Relaxed structures: NaBr

A uniaxial stress strained NaBr along [110]. Positive strain is tensile. The atoms and the rest of the lattice relaxed, so that the only stress is the imposed one.

NaBr (Fm-3m), -2% uniaxial strain along [110], relaxed in r2SCAN (VASP):
{"group": "Immm", "cell": {"a": 4.111, "b": 4.224, "c": 5.946}, "sites": [["Br", "2c", 0, 0, 0.5], ["Na", "2a", 0, 0, 0]]}

NaBr (Fm-3m), -2% uniaxial strain along [110], relaxed in PBEsol (VASP):
{"group": "Immm", "cell": {"a": 4.099, "b": 4.225, "c": 5.926}, "sites": [["Br", "2c", 0, 0, 0.5], ["Na", "2a", 0, 0, 0]]}

NaBr (Fm-3m), -2% uniaxial strain along [110], relaxed in LDA (CP2K):
{"group": "Immm", "cell": {"a": 4.033, "b": 4.158, "c": 5.828}, "sites": [["Br", "2c", 0, 0, 0.5], ["Na", "2a", 0, 0, 0]]}

NaBr (Fm-3m), -1% uniaxial strain along [110], relaxed in r2SCAN (VASP):
{"group": "Immm", "cell": {"a": 4.153, "b": 4.206, "c": 5.941}, "sites": [["Br", "2c", 0, 0, 0.5], ["Na", "2a", 0, 0, 0]]}

NaBr (Fm-3m), -1% uniaxial strain along [110], relaxed in PBEsol (VASP):
{"group": "Immm", "cell": {"a": 4.141, "b": 4.204, "c": 5.922}, "sites": [["Br", "2c", 0, 0, 0.5], ["Na", "2a", 0, 0, 0]]}

NaBr (Fm-3m), -1% uniaxial strain along [110], relaxed in LDA (CP2K):
{"group": "Immm", "cell": {"a": 4.074, "b": 4.136, "c": 5.824}, "sites": [["Br", "2c", 0, 0, 0.5], ["Na", "2a", 0, 0, 0]]}

NaBr (Fm-3m), +1% uniaxial strain along [110], relaxed in r2SCAN (VASP):
{"group": "Immm", "cell": {"a": 4.177, "b": 4.236, "c": 5.925}, "sites": [["Br", "2c", 0, 0, 0.5], ["Na", "2a", 0, 0, 0]]}

NaBr (Fm-3m), +1% uniaxial strain along [110], relaxed in PBEsol (VASP):
{"group": "Immm", "cell": {"a": 4.163, "b": 4.225, "c": 5.909}, "sites": [["Br", "2c", 0, 0, 0.5], ["Na", "2a", 0, 0, 0]]}

NaBr (Fm-3m), +1% uniaxial strain along [110], relaxed in LDA (CP2K):
{"group": "Immm", "cell": {"a": 4.095, "b": 4.156, "c": 5.815}, "sites": [["Br", "2c", 0, 0, 0.5], ["Na", "2a", 0, 0, 0]]}

NaBr (Fm-3m), +2% uniaxial strain along [110], relaxed in r2SCAN (VASP):
{"group": "Immm", "cell": {"a": 4.158, "b": 4.278, "c": 5.918}, "sites": [["Br", "2c", 0, 0, 0.5], ["Na", "2a", 0, 0, 0]]}

NaBr (Fm-3m), +2% uniaxial strain along [110], relaxed in PBEsol (VASP):
{"group": "Immm", "cell": {"a": 4.144, "b": 4.267, "c": 5.902}, "sites": [["Br", "2c", 0, 0, 0.5], ["Na", "2a", 0, 0, 0]]}

NaBr (Fm-3m), +2% uniaxial strain along [110], relaxed in LDA (CP2K):
{"group": "Immm", "cell": {"a": 4.075, "b": 4.197, "c": 5.809}, "sites": [["Br", "2c", 0, 0, 0.5], ["Na", "2a", 0, 0, 0]]}

NaBr (Fm-3m), +2% uniaxial strain along [110], other dimensions held, relaxed in r2SCAN (VASP):
{"group": "Immm", "cell": {"a": 4.194, "b": 4.278, "c": 5.932}, "sites": [["Br", "2c", 0, 0, 0.5], ["Na", "2a", 0, 0, 0]]}

NaBr (Fm-3m), +2% uniaxial strain along [110], other dimensions held, relaxed in PBEsol (VASP):
{"group": "Immm", "cell": {"a": 4.183, "b": 4.267, "c": 5.916}, "sites": [["Br", "2c", 0, 0, 0.5], ["Na", "2a", 0, 0, 0]]}

NaBr (Fm-3m), +2% uniaxial strain along [110], other dimensions held, relaxed in LDA (CP2K):
{"group": "Immm", "cell": {"a": 4.115, "b": 4.197, "c": 5.82}, "sites": [["Br", "2c", 0, 0, 0.5], ["Na", "2a", 0, 0, 0]]}
